Crystal record: Cd4SnTe5 (R3m)

This crystal was modelled from Cd4ZnTe5 (R3m) by replacing Zn by Sn.

Method
The geometry is from HSE06 (our DFT code, 420 eV cutoff) under symmetry constraints. Values from r2SCAN (our DFT code) and the machine-learned potential MACE-MPA-0+D3(BJ) follow a separate relaxation.

Computing times, on virtual CPUs of a shared AMD EPYC server
Method | k-points | One run
HSE06 (our DFT code) | 4×4×4 | 85 s on 6 CPUs
r2SCAN (our DFT code) | 6×6×6 | 2.8 min on 1 CPU
MN15-L (VASP) | 6×6×6 | not given
r2SCANh+SOC (our DFT code) | 4×4×4 | 5.9 min on 16 CPUs
MACE-MPA-0+D3(BJ) | n/a | under 1 s on 1 CPU
One run is the wall time to compute the 10-atom cell from scratch, at fixed geometry with those k-points, plus any analysis of its bands, orbitals and charges, which differs between methods. Semilocal runs correct the energies, forces and stresses of HSE06 (our DFT code) and r2SCANh+SOC (our DFT code) for a coarse k-mesh, and a single run's time leaves them out.

A machine-learned potential finds that this structure, once disturbed, distorts and gains at least 36 meV per atom. Spin-orbit coupling is left out of the properties listed below, though the crystal holds Te. The HSE06 k-mesh is coarse, which can put its gap about 0.05 eV off.

Properties
Property | Method and value
Band gap (eV) | HSE06 gives 1.30, r2SCAN gives 1.04
Formation energy (eV/atom) | HSE06 gives −0.465, r2SCAN gives −0.435, MACE-MPA-0+D3(BJ) gives −0.268
Volume per atom (Å³) | HSE06 gives 37.29, r2SCAN gives 37.19, MACE-MPA-0+D3(BJ) gives 37.09
Harmonic-mean electron mass (m_e) | r2SCAN gives 0.175
Harmonic-mean hole mass (m_e) | r2SCAN gives 0.71

In HSE06 the gap is indirect. All-electron LDA in the program FLEUR disagrees on the band gap, giving 0.54 eV. PBEsol in our DFT code disagrees on the band gap, giving 0.66 eV. mBJ in the program VASP has no result, as it failed a test of convergence.

Stability
At 0 K, HSE06 finds a vibration that is very soft or unstable.

Structure
The crystal is trigonal (R3m). Its primitive cell in extended XYZ format, in Å:
10
Lattice="2.3221 4.022 0 -2.3221 4.022 0 0 -2.6813 19.963" pbc="T T T"
Sn 0 0 12.052
Cd 0 0 0.14
Cd 0 5.363 7.705
Cd 0 2.681 16.327
Cd 0 2.681 3.929
Te 0 5.363 10.593
Te 0 2.681 19.195
Te 0 2.681 6.806
Te 0 0 15.366
Te 0 0 3.016